Relaxed structures: SiO2

In SiO2, a fraction x of the Si atoms was replaced by Hf. Every composition used one cell of 12 atoms with 4 of these sites, and the atoms and the lattice relaxed.

HfSi3O8 (Immm), unstable to distortion according to a learned potential, relaxed in PBEsol (VASP):
{"group": "Immm", "cell": {"a": 5.693, "b": 6.037, "c": 6.313}, "sites": [["Hf", "2c", 0, 0, 0.5], ["O", "4i", 0, 0, 0.1813], ["O", "4j", 0, 0.5, 0.3156], ["O", "8n", 0.2202, 0.2965, 0], ["Si", "2d", 0, 0.5, 0], ["Si", "4e", 0.2421, 0, 0]]}

HfSiO4 (I41md), unstable to distortion according to a learned potential, relaxed in PBEsol (VASP):
{"group": "I4_1md", "cell": {"a": 6.381, "c": 5.968}, "sites": [["Hf", "4a", 0, 0, 0.7487], ["O", "8b", 0, 0.188, 0.0339], ["O", "8b", 0, 0.1918, 0.4699], ["Si", "4a", 0, 0, 0.2436]]}

Hf3SiO8 (Immm), relaxed in PBEsol (VASP):
{"group": "Immm", "cell": {"a": 6.169, "b": 6.558, "c": 6.626}, "sites": [["Hf", "2a", 0, 0, 0], ["Hf", "4f", 0.2498, 0, 0.5], ["O", "4i", 0, 0, 0.3015], ["O", "4j", 0, 0.5, 0.2108], ["O", "8n", 0.2179, 0.316, 0.5], ["Si", "2b", 0, 0.5, 0.5]]}

Hf3SiO8 (Immm), relaxed in LDA (ABINIT):
{"group": "Immm", "cell": {"a": 6.106, "b": 6.482, "c": 6.55}, "sites": [["Hf", "2a", 0, 0, 0], ["Hf", "4f", 0.2499, 0.5, 0], ["O", "4i", 0, 0, 0.3017], ["O", "4j", 0, 0.5, 0.2116], ["O", "8n", 0.2178, 0.3159, 0.5], ["Si", "2b", 0, 0.5, 0.5]]}

HfO2 (P42/mnm), relaxed in LDA (ABINIT):
{"group": "P4_2/mnm", "cell": {"a": 4.756, "c": 3.166}, "sites": [["Hf", "2a", 0, 0, 0], ["O", "4f", 0.1949, 0.8051, 0.5]]}
